Relaxed structures: ZrSSe

One point defect at a time was put into ZrSSe: S vacancy; F interstitial. The perfect cell has 24 atoms. Its lattice was held, and the atoms relaxed.

A neutral F interstitial in ZrSSe (Pnma), 24-atom cell, relaxed in r2SCAN (VASP):
25
Lattice="0 7.8677 0 0 -3.9338 -6.8003 -9.8287 0 0" pbc="T T T"
S -1.142 -2.95 -5.997
Se -3.817 -0.986 -6.003
Zr -8.081 0.983 -6.008
S -1.146 0.983 -6.015
Se -3.817 2.953 -6.003
Zr -8.084 -2.95 -5.908
Se -8.764 -0.91 -4.271
Se -8.764 2.877 -4.271
S -5.895 4.917 -4.293
Zr -3.176 4.917 -4.251
Zr -3.243 0.983 -4.231
S -6.07 0.983 -4.128
S -3.842 -0.997 -2.591
Se -1.132 0.983 -2.623
S -3.842 2.964 -2.591
Se -1.098 4.917 -2.606
Zr -6.726 -1.138 -2.536
Zr -6.726 3.105 -2.536
F -7.919 4.917 -2.495
Se -6.077 0.983 -0.85
Zr -1.749 2.957 -0.865
Zr -1.749 6.878 -0.865
S -8.778 2.879 -0.77
S -8.778 6.955 -0.77
Se -5.862 4.917 -0.639

A neutral F interstitial in ZrSSe (Pnma), 24-atom cell, relaxed in PBEsol (Quantum ESPRESSO):
25
Lattice="0 7.6944 0 0 -3.8472 -6.7188 -9.7037 0 0" pbc="T T T"
Se -3.809 -0.977 -5.951
Zr -7.977 0.962 -5.971
Se -3.809 2.9 -5.951
S -1.108 -2.885 -5.901
S -1.121 0.962 -5.93
Zr -7.976 -2.885 -5.801
S -5.811 4.809 -4.256
Se -8.694 -0.862 -4.197
Zr -3.193 0.962 -4.192
Se -8.694 2.786 -4.197
Zr -3.121 4.809 -4.186
S -5.987 0.962 -4.11
Se -1.075 0.962 -2.618
Se -1.035 4.809 -2.592
Zr -6.635 -1.102 -2.507
S -3.811 -0.969 -2.543
S -3.811 2.893 -2.543
Zr -6.635 3.026 -2.507
F -7.835 4.809 -2.46
Zr -1.734 2.887 -0.854
Zr -1.734 6.731 -0.854
Se -5.967 0.962 -0.815
S -8.677 2.791 -0.771
S -8.677 6.827 -0.771
Se -5.749 4.809 -0.628
